Monoclinic In3GaS2Se4 from first principles

In3GaS2Se4 was modelled from In2SSe2 (I41md) by replacing 25% of the In by Ga in an ordered pattern.

The geometry is from r2SCAN (500 eV cutoff) under symmetry constraints. Single-point runs followed with the hybrid HSE06. Values from PBEsol follow a separate relaxation.

Computing times, on virtual CPUs of a shared AMD EPYC server
Method | k-points | One run
r2SCAN | 5×5×5 | 3.6 min on 1 CPU
PBEsol | 5×5×5 | 2.3 min on 1 CPU
HSE06 | 3×3×3 | 56 s on 2 CPUs
HISS | 3×3×3 | 54 s on 2 CPUs
One run is the wall time to compute the 10-atom cell from scratch, at fixed geometry with those k-points, plus any analysis of its bands, orbitals and charges, which differs between methods.

The formation energy's elemental references include the S8 molecule.

{"space_group": "Cm (No. 8)", "abc_angstrom": [13.624, 7.457, 7.285], "angles": [90, 119.14, 90], "sites": [["S", "2a", 0.3736, 0, 0.3761], ["S", "2a", 0.1077, 0, 0.5717], ["Se", "2a", 0.7951, 0, 0.042], ["Se", "4b", 0.034, 0.2501, 0.0409], ["Se", "2a", 0.7793, 0, 0.551], ["Ga", "2a", 0.9978, 0, 0.2233], ["In", "4b", 0.2526, 0.2592, 0.263], ["In", "2a", 0.9985, 0, 0.7533]]}

In has 1 S at 2.41 to 2.42 and 3 Se at 2.61 to 2.67 Å; Ga has 1 S at 2.23 and 3 Se at 2.41 to 2.48 Å.

Property | r2SCAN | HSE06 | PBEsol
Band gap (eV) | 1.81 | 2.28 | 1.31
Formation energy (eV/atom) | −0.682 | n/a | −0.498
Volume per atom (Å³) | 32.33 | n/a | 31.58
Mean static permittivity | 7.9 | n/a | 8.6
Harmonic-mean electron mass (m_e) | 0.249 | n/a | n/a
Harmonic-mean hole mass (m_e) | 0.48 | n/a | n/a

In r2SCAN the gap is direct; the valence edge is mainly Se p.

At 0 K, r2SCAN finds no imaginary vibration at the zone centre.